Relaxed structures: Fe8Co3Pt2Ni3

In Fe8Co3Pt2Ni3, every Co atom was replaced by Mn, Rh or Pd. Each began in the structure of Fe8Co3Pt2Ni3, and the atoms and the lattice relaxed within its symmetry.

Fe8Rh3Pt2Ni3 (Amm2), held on the lattice of Fe8Co3Pt2Ni3, spin-polarized, relaxed in PBEsol:
{"group": "Amm2", "cell": {"a": 2.59, "b": 5.13, "c": 27.797}, "sites": [["Fe", "4d", 0, 0.2266, 0.8725], ["Fe", "4d", 0, 0.2462, 0.9979], ["Fe", "4d", 0, 0.2464, 0.1288], ["Fe", "4d", 0, 0.2468, 0.2508], ["Ni", "2b", 0.5, 0, 0.1897], ["Ni", "2b", 0.5, 0, 0.8102], ["Ni", "2b", 0.5, 0, 0.9362], ["Pt", "2b", 0.5, 0, 0.0634], ["Pt", "2b", 0.5, 0, 0.4338], ["Rh", "2b", 0.5, 0, 0.3131], ["Rh", "2b", 0.5, 0, 0.5637], ["Rh", "2b", 0.5, 0, 0.69]]}
